Relaxed structures: NaSb

Biaxial strain was applied to NaSb in the (100) plane. Positive strain is tensile. The atoms and the rest of the lattice relaxed, so that the only stress is the imposed one.

NaSb (P21/c), -0.8% biaxial strain in the (100) plane, relaxed in r2SCAN:
{"group": "P2_1/c", "cell": {"a": 6.806, "b": 6.285, "c": 12.375, "beta": 116.96}, "sites": [["Na", "4e", 0.2278, 0.601, 0.3255], ["Na", "4e", 0.233, 0.1625, 0.5402], ["Sb", "4e", 0.2928, 0.662, 0.6042], ["Sb", "4e", 0.3065, 0.0996, 0.2967]]}

NaSb (P21/c), -0.8% biaxial strain in the (100) plane, relaxed in PBEsol:
{"group": "P2_1/c", "cell": {"a": 6.726, "b": 6.276, "c": 12.258, "beta": 117.12}, "sites": [["Na", "4e", 0.228, 0.596, 0.3251], ["Na", "4e", 0.231, 0.1638, 0.5409], ["Sb", "4e", 0.2878, 0.6617, 0.6021], ["Sb", "4e", 0.3084, 0.0947, 0.2991]]}

NaSb (P21/c), -1.6% biaxial strain in the (100) plane, relaxed in r2SCAN:
{"group": "P2_1/c", "cell": {"a": 6.822, "b": 6.235, "c": 12.276, "beta": 116.66}, "sites": [["Na", "4e", 0.2262, 0.6011, 0.325], ["Na", "4e", 0.232, 0.1624, 0.5402], ["Sb", "4e", 0.293, 0.6623, 0.6036], ["Sb", "4e", 0.3068, 0.1004, 0.2975]]}

NaSb (P21/c), -1.6% biaxial strain in the (100) plane, relaxed in PBEsol:
{"group": "P2_1/c", "cell": {"a": 6.734, "b": 6.226, "c": 12.16, "beta": 116.66}, "sites": [["Na", "4e", 0.2261, 0.5936, 0.3247], ["Na", "4e", 0.2297, 0.165, 0.542], ["Sb", "4e", 0.2886, 0.6634, 0.6019], ["Sb", "4e", 0.3088, 0.0926, 0.3007]]}

NaSb (P21/c), -2.4% biaxial strain in the (100) plane, relaxed in r2SCAN:
{"group": "P2_1/c", "cell": {"a": 6.838, "b": 6.184, "c": 12.177, "beta": 116.32}, "sites": [["Na", "4e", 0.2242, 0.6007, 0.3243], ["Na", "4e", 0.2308, 0.1627, 0.5404], ["Sb", "4e", 0.2933, 0.6628, 0.6031], ["Sb", "4e", 0.3073, 0.1006, 0.2985]]}

NaSb (P21/c), -2.4% biaxial strain in the (100) plane, relaxed in PBEsol:
{"group": "P2_1/c", "cell": {"a": 6.744, "b": 6.175, "c": 12.062, "beta": 116.19}, "sites": [["Na", "4e", 0.2237, 0.59, 0.3241], ["Na", "4e", 0.2277, 0.1671, 0.5431], ["Sb", "4e", 0.2896, 0.6656, 0.6015], ["Sb", "4e", 0.3097, 0.0889, 0.3026]]}

NaSb (P21/c), -2.4% biaxial strain in the (100) plane, other dimensions held, relaxed in r2SCAN:
{"group": "P2_1/c", "cell": {"a": 6.758, "b": 6.184, "c": 12.181, "beta": 116.71}, "sites": [["Na", "4e", 0.2269, 0.5998, 0.3248], ["Na", "4e", 0.2309, 0.1623, 0.5401], ["Sb", "4e", 0.2908, 0.6622, 0.6022], ["Sb", "4e", 0.3055, 0.0993, 0.2981]]}

NaSb (P21/c), -2.4% biaxial strain in the (100) plane, other dimensions held, relaxed in PBEsol:
{"group": "P2_1/c", "cell": {"a": 6.682, "b": 6.175, "c": 12.066, "beta": 116.96}, "sites": [["Na", "4e", 0.227, 0.5926, 0.3239], ["Na", "4e", 0.2292, 0.1643, 0.5416], ["Sb", "4e", 0.286, 0.6627, 0.5998], ["Sb", "4e", 0.3076, 0.0919, 0.3009]]}
